Relaxed structures: Ta2O5

Films of Ta2O5 with (010) faces were cut to different thicknesses. Each has the bulk's composition, and bare surfaces. The in-plane lattice was held at the bulk's, and all atoms relaxed.

The (010) surface of Ta2O5 (Cmmm), 6.4 Å film, relaxed in LDA (VASP):
7
Lattice="3.8484 0 0 0 3.8212 0 0 0 17.7718" pbc="T T F"
O 3.842 0 6.629
O 1.918 1.911 6.674
Ta 3.841 1.911 7.016
O 3.842 1.911 8.886
Ta 3.841 1.911 10.756
O 3.842 0 11.143
O 1.918 1.911 11.097

The (010) surface of Ta2O5 (Cmmm), 12.9 Å film, relaxed in LDA (VASP):
14
Lattice="3.8484 0 0 0 3.8212 0 0 0 24.2073" pbc="T T F"
O 0 0 6.634
O 1.924 1.911 6.632
Ta 3.848 1.911 6.994
O 3.848 1.911 8.866
O 1.923 1.911 10.8
Ta 3.846 1.911 10.76
O 0 0 11.279
O 0 1.911 12.928
Ta 0.003 0 13.447
O 1.925 0 13.407
O 0.001 0 15.341
Ta 0 0 17.213
O 1.925 0 17.576
O 0 1.911 17.574

The (010) surface of Ta2O5 (Cmmm), 19.3 Å film, relaxed in LDA (VASP):
21
Lattice="3.8484 0 0 0 3.8212 0 0 0 30.6429" pbc="T T F"
O 3.846 0 6.612
O 1.922 1.911 6.61
Ta 3.846 1.911 6.973
O 3.846 1.911 8.845
Ta 3.845 1.911 10.738
O 1.921 1.911 10.781
O 3.846 0 11.253
O 3.846 1.911 12.913
O 1.922 0 13.377
Ta 3.847 0 13.425
O 3.846 0 15.321
Ta 3.847 0 17.218
O 1.922 0 17.266
O 3.846 1.911 17.729
O 3.846 0 19.39
O 1.921 1.911 19.862
Ta 3.845 1.911 19.905
O 3.846 1.911 21.798
Ta 3.846 1.911 23.67
O 3.846 0 24.031
O 1.922 1.911 24.033
